Relaxed structures: Mo4Fe3

One point defect at a time was put into Mo4Fe3: Mo vacancy (15-fold site); Mo vacancy (14-fold site). The perfect cell has 42 atoms. Its lattice was held, and the atoms relaxed.

Mo4Fe3 (Cmmm), spin-polarized, relaxed in PBEsol (doubtful):
{"group": "Cmmm", "cell": {"a": 4.704, "b": 8.152, "c": 4.782}, "sites": [["Fe", "2c", 0, 0.5, 0.5], ["Fe", "4f", 0.25, 0.25, 0.5], ["Mo", "4i", 0, 0.3333, 0], ["Mo", "4k", 0, 0, 0.246]]}

A neutral Mo vacancy (15-fold site) in Mo4Fe3 (Cmmm), 42-atom cell, spin-polarized, relaxed in PBEsol (doubtful):
{"group": "Amm2", "cell": {"a": 9.563, "b": 14.113, "c": 8.152}, "sites": [["Fe", "4c", 0.2483, 0, 0.8338], ["Fe", "8f", 0.2484, 0.0831, 0.0831], ["Fe", "8f", 0.2497, 0.2499, 0.5837], ["Fe", "8f", 0.2497, 0.0832, 0.583], ["Fe", "8f", 0.2497, 0.1669, 0.3333], ["Mo", "2a", 0, 0, 0], ["Mo", "2a", 0, 0, 0.6672], ["Mo", "2b", 0.5, 0, 0.6767], ["Mo", "4c", 0.1232, 0, 0.334], ["Mo", "4c", 0.3778, 0, 0.3322], ["Mo", "4d", 0, 0.1664, 0.1664], ["Mo", "4d", 0, 0.1667, 0.5], ["Mo", "4e", 0.5, 0.1616, 0.1616], ["Mo", "4e", 0.5, 0.1667, 0.5], ["Mo", "8f", 0.1232, 0.167, 0.833], ["Mo", "8f", 0.3778, 0.1661, 0.8339]]}

A neutral Mo vacancy (14-fold site) in Mo4Fe3 (Cmmm), 42-atom cell, spin-polarized, relaxed in PBEsol (doubtful):
{"group": "Cmm2", "cell": {"a": 8.152, "b": 14.113, "c": 9.563}, "sites": [["Fe", "2b", 0, 0.5, 0.2497], ["Fe", "2b", 0, 0.5, 0.7504], ["Fe", "4c", 0.25, 0.25, 0.2497], ["Fe", "4c", 0.25, 0.25, 0.7504], ["Fe", "4e", 0, 0.1654, 0.7521], ["Fe", "4e", 0, 0.1666, 0.2486], ["Fe", "8f", 0.2481, 0.0827, 0.7521], ["Fe", "8f", 0.2499, 0.0833, 0.2486], ["Mo", "2a", 0, 0, 0.3492], ["Mo", "2a", 0, 0, 0.6191], ["Mo", "2a", 0, 0, 0.8948], ["Mo", "4d", 0.168, 0.5, 0.0014], ["Mo", "4d", 0.1697, 0.5, 0.5012], ["Mo", "4e", 0, 0.3333, 0.3758], ["Mo", "4e", 0, 0.3333, 0.122], ["Mo", "4e", 0, 0.3333, 0.8763], ["Mo", "4e", 0, 0.3333, 0.623], ["Mo", "8f", 0.1652, 0.1652, 0.5012], ["Mo", "8f", 0.166, 0.166, 0.0014]]}
